Relaxed structures: MnCu2

A uniaxial stress strained MnCu2 along [100]. Positive strain is tensile. Indices refer to the conventional cell of the ordered crystal (Pnma). On the cubic axes of the simpler crystal in which Mn and Cu aren't told apart, [100] is of the type <110>. The atoms and the rest of the lattice relaxed, so that the only stress is the imposed one.

MnCu2 (Pnma), +1.5% uniaxial strain along [100], spin-polarized, relaxed in PBE (GPAW):
{"group": "Pnma", "cell": {"a": 5.302, "b": 3.619, "c": 7.905}, "sites": [["Cu", "4c", 0.122, 0.25, 0.5864], ["Cu", "4c", 0.1278, 0.25, 0.2536], ["Mn", "4c", 0.1198, 0.25, 0.923]]}

MnCu2 (Pnma), +3% uniaxial strain along [100], spin-polarized, relaxed in PBE (GPAW):
{"group": "Pnma", "cell": {"a": 5.38, "b": 3.571, "c": 7.925}, "sites": [["Cu", "4c", 0.1221, 0.25, 0.5865], ["Cu", "4c", 0.1275, 0.25, 0.2534], ["Mn", "4c", 0.1201, 0.25, 0.9227]]}

MnCu2 (Pnma), +4.5% uniaxial strain along [100], spin-polarized, relaxed in PBE (GPAW):
{"group": "Pnma", "cell": {"a": 5.458, "b": 3.515, "c": 7.953}, "sites": [["Cu", "4c", 0.1219, 0.25, 0.5865], ["Cu", "4c", 0.1277, 0.25, 0.2531], ["Mn", "4c", 0.1203, 0.25, 0.9225]]}

MnCu2 (Pnma), +4.5% uniaxial strain along [100], other dimensions held, spin-polarized, relaxed in PBE (GPAW):
{"group": "Pnma", "cell": {"a": 5.458, "b": 3.664, "c": 7.888}, "sites": [["Cu", "4c", 0.1236, 0.25, 0.5858], ["Cu", "4c", 0.1262, 0.25, 0.2537], ["Mn", "4c", 0.1213, 0.25, 0.9218]]}
